Computed properties of Pd5InSn (R3m)

This crystal was built from Pd5PbGe (R3m; itself made from Cu5Ge2 by substitution) by replacing Ge by Sn, then replacing Pb by In.

How was it computed?
We optimised the atoms and lattice with plane-wave PBE in VASP, keeping the symmetry. For comparison we relaxed it with the machine-learned potential PET-MAD-S 1.6.

Computing times, on virtual CPUs of a shared server
Method | k-points | One run
PBE (VASP) | 10×10×10 | 4.1 min on 1 CPU
PET-MAD-S 1.6 | n/a | 1.6 s on 1 CPU
One run is the wall time to compute the 7-atom cell from scratch, at fixed geometry with those k-points, plus any analysis of its bands, orbitals and charges, which differs between methods.

A machine-learned potential finds that this structure, once disturbed, distorts and gains at least 89 meV per atom. The density of states is a broadened average over interpolated bands, and can be 20% or more from the value at the Fermi level itself.

Where are the atoms?
The crystal is trigonal, R3m (No. 160, hexagonal axes), with a = 4.503 Å, c = 21.450 Å. Its sites are Sn 3a (0, 0, 0.9958); Pd 3a (0, 0, 0.2537), 3a (0, 0, 0.7415), 3a (0, 0, 0.1237), 3a (0, 0, 0.8716), 3a (0, 0, 0.3790); In 3a (0, 0, 0.5097).

What does the calculation predict?
Formation energy (eV/atom): PBE gives −0.365, PET-MAD-S 1.6 gives −0.395
Volume per atom (Å³): PBE gives 17.94, PET-MAD-S 1.6 gives 17.51
Density of states at E_F (states/eV per atom): PBE gives 0.51

It has no band gap in PBE, and the states at the Fermi level are mainly Pd d.

What is known of its stability?
At 0 K, PET-MAD-S 1.6 finds it unstable against strain.